Relaxed structures: Ir2Pt

Films of Ir2Pt were cut with (001) or (010) faces. Each has the bulk's composition, and bare surfaces. The in-plane lattice was held at the bulk's, and all atoms relaxed.

Ir2Pt (Cmcm), relaxed in r2SCAN+rVV10:
{"group": "Cmcm", "cell": {"a": 3.852, "b": 11.633, "c": 3.86}, "sites": [["Ir", "4c", 0, 0.0873, 0.75], ["Ir", "4c", 0, 0.2511, 0.25], ["Pt", "4c", 0, 0.4156, 0.75]]}

The (001) surface of Ir2Pt (Cmcm), 9.6 Å film, relaxed in r2SCAN:
15
Lattice="6.1475 0.0025 0 -1.216 3.6679 0 0 0 20.717" pbc="T T F"
Pt 4.607 1.527 6.492
Ir 0.969 0.321 6.608
Ir 2.122 2.739 6.596
Ir 2.799 0.928 8.386
Pt 0.308 2.138 8.446
Ir 3.977 3.354 8.4
Ir 1.003 0.333 10.359
Pt 4.586 1.52 10.359
Ir 2.158 2.751 10.359
Ir 2.799 0.928 12.331
Pt 0.308 2.138 12.271
Ir 3.977 3.354 12.317
Ir 0.969 0.321 14.109
Ir 2.122 2.739 14.121
Pt 4.607 1.527 14.225

The (001) surface of Ir2Pt (Cmcm), 9.6 Å film, relaxed in PBEsol:
15
Lattice="6.1198 0.0018 0 -1.2109 3.6527 0 0 0 20.717" pbc="T T F"
Pt 4.588 1.521 6.514
Ir 0.96 0.318 6.618
Ir 2.114 2.728 6.606
Ir 2.785 0.923 8.4
Ir 3.96 3.34 8.409
Pt 0.31 2.13 8.451
Ir 0.988 0.328 10.359
Pt 4.57 1.515 10.359
Ir 2.147 2.739 10.359
Ir 2.785 0.923 12.317
Pt 0.31 2.13 12.266
Ir 3.96 3.34 12.308
Ir 0.96 0.318 14.099
Ir 2.114 2.728 14.111
Pt 4.588 1.521 14.203

The (001) surface of Ir2Pt (Cmcm), 9.6 Å film, relaxed in r2SCAN+rVV10:
15
Lattice="6.1266 0.0019 0 -1.2122 3.6565 0 0 0 20.717" pbc="T T F"
Pt 4.592 1.522 6.5
Ir 0.964 0.32 6.613
Ir 2.116 2.731 6.6
Ir 2.788 0.924 8.392
Pt 0.308 2.131 8.45
Ir 3.964 3.343 8.407
Ir 0.996 0.33 10.359
Pt 4.572 1.516 10.359
Ir 2.15 2.742 10.359
Ir 2.788 0.924 12.325
Pt 0.308 2.131 12.267
Ir 3.964 3.343 12.31
Ir 0.964 0.32 14.104
Ir 2.116 2.731 14.117
Pt 4.592 1.522 14.217

The (010) surface of Ir2Pt (Cmcm), 11.6 Å film, relaxed in r2SCAN:
12
Lattice="3.8716 0 0 0 3.8642 0 0 0 22.6526" pbc="T T F"
Pt 2.904 1.932 6.509
Ir 0.968 0 6.609
Ir 2.904 0 8.4
Ir 0.968 1.932 8.387
Pt 0.968 0 10.333
Ir 2.904 1.932 10.299
Pt 2.904 0 12.32
Ir 0.968 1.932 12.353
Ir 0.968 0 14.253
Ir 2.904 1.932 14.266
Ir 2.904 0 16.044
Pt 0.968 1.932 16.144

The (010) surface of Ir2Pt (Cmcm), 11.6 Å film, relaxed in PBEsol:
12
Lattice="3.8562 0 0 0 3.8482 0 0 0 22.6526" pbc="T T F"
Pt 2.892 1.924 6.531
Ir 0.964 0 6.624
Ir 2.892 0 8.413
Ir 0.964 1.924 8.401
Pt 0.964 0 10.339
Ir 2.892 1.924 10.308
Pt 2.892 0 12.314
Ir 0.964 1.924 12.345
Ir 0.964 0 14.24
Ir 2.892 1.924 14.251
Ir 2.892 0 16.029
Pt 0.964 1.924 16.122

The (010) surface of Ir2Pt (Cmcm), 11.6 Å film, relaxed in r2SCAN+rVV10:
12
Lattice="3.8602 0 0 0 3.8522 0 0 0 22.6526" pbc="T T F"
Pt 2.895 1.926 6.52
Ir 0.965 0 6.618
Ir 2.895 0 8.409
Ir 0.965 1.926 8.396
Pt 0.965 0 10.337
Ir 2.895 1.926 10.305
Pt 2.895 0 12.316
Ir 0.965 1.926 12.348
Ir 0.965 0 14.244
Ir 2.895 1.926 14.256
Ir 2.895 0 16.035
Pt 0.965 1.926 16.132
